Computed properties of Cu4Al3GaO8 (C2/m)

Cu4Al3GaO8 was built from CuAlO2 (P63/mmc) by replacing 25% of the Al by Ga in an ordered pattern.

How was it computed?
r2SCAN: meta-GGA DFT (VASP), gave the structure
PBEsol: plane-wave DFT (VASP), relaxed for itself
SevenNet-l3i5: machine-learned potential, relaxed for itself

Computing times, on virtual CPUs of a shared Intel Xeon server
Method | k-points | One run
r2SCAN (VASP) | 8×8×8 | 6.5 min on 16 CPUs
PBEsol (VASP) | 8×8×8 | 3.1 min on 8 CPUs
SevenNet-l3i5 | n/a | 1 s on 1 CPU
One run is the wall time to compute the 16-atom cell from scratch, at fixed geometry with those k-points, plus any analysis of its bands, orbitals and charges, which differs between methods.

Where are the atoms?
The crystal is monoclinic (C2/m). Its primitive cell in fractional coordinates:
a, b, c = 2.874, 4.986, 11.714 Å; α, β, γ = 102.29°, 97.05°, 90°
O 0.9564 0.2998 0.9129
O 0.4558 0.7783 0.9116
O 0.0436 0.7002 0.0871
O 0.5442 0.2217 0.0884
O 0.2079 0.8748 0.4157
O 0.7081 0.3745 0.4162
O 0.7921 0.1252 0.5843
O 0.2919 0.6255 0.5838
Ga 0 0 0
Al 0.5 0.5 0
Al 0.75 0.7502 0.4999
Al 0.25 0.2498 0.5001
Cu 0.8744 0.2103 0.7488
Cu 0.3739 0.7046 0.7478
Cu 0.1256 0.7897 0.2512
Cu 0.6261 0.2954 0.2522

What does the calculation predict?
Property | r2SCAN | PBEsol | SevenNet-l3i5
Band gap (eV) | 2.02 | 1.69 | n/a
Formation energy (eV/atom) | −2.130 | −1.963 | −1.890
Volume per atom (Å³) | 10.17 | 10.18 | 10.49
Bulk modulus (GPa) | n/a | n/a | 166

In r2SCAN the gap is nearly direct in this ordered cell; the valence edge is mainly Cu d.

What is known of its stability?
At 0 K, SevenNet-l3i5 finds no imaginary vibration in a supercell of 64 atoms. Its r2SCAN energy of mixing from CuAlO2 and CuGaO2 in the P63/mmc structure is +8 meV/atom.